Relaxed structures: Ca2H3Br

In Ca2H3Br, a fraction x of the Br atoms was replaced by Cl. Every composition used one cell of 12 atoms with 2 of these sites, and the atoms and the lattice relaxed.

Ca2H3Br (P-3m1), relaxed in r2SCAN (our DFT code):
{"group": "P-3m1", "cell": {"a": 3.893, "c": 6.855}, "sites": [["Br", "1b", 0, 0, 0.5], ["Ca", "2d", "1/3", "2/3", 0.815], ["H", "1a", 0, 0, 0], ["H", "2d", "1/3", "2/3", 0.1488]]}

Ca2H3Br (P-3m1), relaxed in BEEF-vdW (VASP):
{"group": "P-3m1", "cell": {"a": 3.944, "c": 6.993}, "sites": [["Br", "1b", 0, 0, 0.5], ["Ca", "2d", "1/3", "2/3", 0.8167], ["H", "1a", 0, 0, 0], ["H", "2d", "1/3", "2/3", 0.1482]]}

Ca2H3Br (P-3m1), relaxed in r2SCAN+D3(BJ) (our DFT code):
{"group": "P-3m1", "cell": {"a": 3.866, "c": 6.794}, "sites": [["Br", "1b", 0, 0, 0.5], ["Ca", "2d", "1/3", "2/3", 0.8144], ["H", "1a", 0, 0, 0], ["H", "2d", "1/3", "2/3", 0.1497]]}

Ca2H3Br (P-3m1), relaxed in PBEsol (CP2K):
{"group": "P-3m1", "cell": {"a": 3.871, "c": 6.778}, "sites": [["Br", "1b", 0, 0, 0.5], ["Ca", "2d", "1/3", "2/3", 0.8135], ["H", "1a", 0, 0, 0], ["H", "2d", "1/3", "2/3", 0.1497]]}

Ca4H6BrCl (C2/m), relaxed in r2SCAN (our DFT code):
{"group": "C2/m", "cell": {"a": 15.008, "b": 3.864, "c": 6.708, "beta": 116.5}, "sites": [["Br", "2d", 0, 0.5, 0.5], ["Ca", "4i", 0.1543, 0.5, 0.3167], ["Ca", "4i", 0.1561, 0, 0.826], ["Cl", "2a", 0, 0, 0], ["H", "4i", 0.1728, 0.5, 0.0057], ["H", "4i", 0.1753, 0, 0.5085], ["H", "4i", 0.2477, 0, 0.2427]]}

Ca4H6BrCl (C2/m), relaxed in BEEF-vdW (VASP):
{"group": "C2/m", "cell": {"a": 15.291, "b": 3.913, "c": 6.798, "beta": 116.31}, "sites": [["Br", "2d", 0, 0.5, 0.5], ["Ca", "4i", 0.1551, 0.5, 0.3165], ["Ca", "4i", 0.1569, 0, 0.8276], ["Cl", "2a", 0, 0, 0], ["H", "4i", 0.1726, 0.5, 0.0052], ["H", "4i", 0.176, 0, 0.5092], ["H", "4i", 0.2467, 0, 0.24]]}

Ca4H6BrCl (C2/m), relaxed in r2SCAN+D3(BJ) (our DFT code):
{"group": "C2/m", "cell": {"a": 14.88, "b": 3.838, "c": 6.66, "beta": 116.54}, "sites": [["Br", "2d", 0, 0.5, 0.5], ["Ca", "4i", 0.154, 0.5, 0.3166], ["Ca", "4i", 0.1557, 0, 0.8256], ["Cl", "2a", 0, 0, 0], ["H", "4i", 0.1724, 0.5, 0.0053], ["H", "4i", 0.1748, 0, 0.508], ["H", "4i", 0.2479, 0, 0.2433]]}

Ca4H6BrCl (C2/m), relaxed in PBEsol (CP2K):
{"group": "C2/m", "cell": {"a": 14.855, "b": 3.845, "c": 6.672, "beta": 116.65}, "sites": [["Br", "2d", 0, 0.5, 0.5], ["Ca", "4i", 0.1535, 0.5, 0.3162], ["Ca", "4i", 0.1552, 0, 0.8251], ["Cl", "2a", 0, 0, 0], ["H", "4i", 0.1729, 0.5, 0.0056], ["H", "4i", 0.1748, 0, 0.5082], ["H", "4i", 0.2484, 0, 0.2444]]}

Ca2H3Cl (P-3m1), relaxed in r2SCAN (our DFT code):
{"group": "P-3m1", "cell": {"a": 3.84, "c": 6.563}, "sites": [["Ca", "2d", "1/3", "2/3", 0.8053], ["Cl", "1b", 0, 0, 0.5], ["H", "1a", 0, 0, 0], ["H", "2d", "1/3", "2/3", 0.1557]]}

Ca2H3Cl (P-3m1), relaxed in r2SCAN+D3(BJ) (our DFT code):
{"group": "P-3m1", "cell": {"a": 3.814, "c": 6.503}, "sites": [["Ca", "2d", "1/3", "2/3", 0.8045], ["Cl", "1b", 0, 0, 0.5], ["H", "1a", 0, 0, 0], ["H", "2d", "1/3", "2/3", 0.1564]]}

Ca2H3Cl (P-3m1), relaxed in PBEsol (CP2K):
{"group": "P-3m1", "cell": {"a": 3.822, "c": 6.484}, "sites": [["Ca", "2d", "1/3", "2/3", 0.8034], ["Cl", "1b", 0, 0, 0.5], ["H", "1a", 0, 0, 0], ["H", "2d", "1/3", "2/3", 0.1557]]}
